Ta4RuGa (I422)

This crystal was built from Ta4CoGa (I422) by replacing Co by Ru.

We optimised the atoms and lattice with plane-wave r2SCAN in our DFT code, keeping the symmetry. We then ran the hybrid HSE06 (our DFT code) and the hybrid HSE03+SOC (our DFT code) on the result. For comparison we relaxed it with the machine-learned potential SevenNet-0.

Computing times, on virtual CPUs of a shared AMD EPYC server
Method | k-points | One run
r2SCAN (our DFT code) | 10×10×10 | 76 s on 1 CPU
r2SCAN (VASP) | 10×10×10 | not given
r2SCAN-L (VASP) | 10×10×10 | not given
r2SCAN+rVV10 (our DFT code) | 10×10×10 | 79 s on 4 CPUs
HSE06 (our DFT code) | 8×8×8 | 47 s on 6 CPUs
HSE03+SOC (our DFT code) | 8×8×8 | 2.5 min on 16 CPUs
SevenNet-0 | n/a | under 1 s on 1 CPU
PBEsol+DMFT (w2dynamics) | 10×10×10 | not given
One run is the wall time to compute the 6-atom cell from scratch, at fixed geometry with those k-points, plus any analysis of its bands, orbitals and charges, which differs between methods. DMFT's k-points and times are for primitive cells, which can have fewer atoms, and one run covers its bands and all the iterations of its loop.

HSE06 tends to make a metal's bands too wide and its moments too large, so a GGA is often nearer to measurement. HSE03+SOC tends to make a metal's bands too wide and its moments too large, so a GGA is often nearer to measurement. HSE03 is the screened hybrid HSE with about the range that was first printed for it, which is shorter than HSE06's. The density of states is a broadened average over interpolated bands, and can be 20% or more from the value at the Fermi level itself.

Property | Method and value
Formation energy (eV/atom) | r2SCAN gives −0.186, SevenNet-0 gives −0.229
Volume per atom (Å³) | r2SCAN gives 16.93, SevenNet-0 gives 17.14
Bulk modulus (GPa) | SevenNet-0 gives 206
Density of states at E_F (states/eV per atom) | r2SCAN gives 0.96, HSE06 gives 0.78, HSE03+SOC gives 0.81

It has no band gap in r2SCAN, and the states at the Fermi level are mainly Ta d. It has none in HSE06 or HSE03+SOC either. Dynamical mean-field theory (PBEsol+DMFT in w2dynamics; U = 4.7 eV and J = 0.62 eV on Ru d) describes the paramagnet at 600 K. Such results depend on U and J. The paramagnet is a Fermi liquid. It has a mass enhancement of 1.0 and no large unscreened d moment.

At 0 K, SevenNet-0 finds no imaginary vibration in a supercell of 48 atoms.

data_Ta4RuGa
_symmetry_space_group_name_H-M 'I422'
_symmetry_Int_Tables_number 97
_cell_length_a 6.34
_cell_length_b 6.34
_cell_length_c 5.053
_cell_angle_alpha 90
_cell_angle_beta 90
_cell_angle_gamma 90
loop_
_atom_site_label
_atom_site_fract_x
_atom_site_fract_y
_atom_site_fract_z
Ru1 0 0 0
Ga1 0 0 0.5
Ta1 0.3427 0.1573 0.25